Crystal record: In2CO (Imma)

This crystal was derived from In2CO (R-3m; itself made from ScN by substitution) by rearranging the C and O atoms into a pattern of space group Imma.

Quantum ESPRESSO relaxed the cell in PBE, with GBRV 1.5 ultrasoft PBE pseudopotentials, cutoffs of 50 Ry for the orbitals and 400 Ry for the density, and Gaussian smearing of 0.1 eV. A copy was also relaxed with the machine-learned potential MACE-MPA-0.

Computing times, on virtual CPUs of a shared server
Method | k-points | One run
PBE (Quantum ESPRESSO) | 5×5×5 | 3.9 min on 8 CPUs
MACE-MPA-0 | n/a | under 1 s on 1 CPU
One run is the wall time to compute the 16-atom cell from scratch, at fixed geometry with those k-points, plus any analysis of its bands, orbitals and charges, which differs between methods.

A machine-learned potential finds that this structure, once disturbed, distorts and gains at least 83 meV per atom. The formation energy's elemental references include diamond-cubic C.

Property | Method and value
Formation energy (eV/atom) | PBE gives 0.077, MACE-MPA-0 gives 0.014
Volume per atom (Å³) | PBE gives 13.86, MACE-MPA-0 gives 13.89
Bulk modulus (GPa) | MACE-MPA-0 gives 130

It has no band gap in PBE.

At 0 K, MACE-MPA-0 finds it unstable, with imaginary vibration at the zone centre (down to 122i cm⁻¹). In PBE another ordering, of space group P4/mmm, lies 40 meV/atom lower.

Orthorhombic, Imma (No. 74), with a = 6.775 Å, b = 9.748 Å, c = 6.717 Å
C 4c (1/4, 1/4, 1/4), 4b (0, 0, 1/2)
O 4a (0, 0, 0), 4d (1/4, 1/4, 3/4)
In 8g (1/4, 0.009, 1/4), 4e (0, 1/4, 0.492), 4e (0, 1/4, 0.014)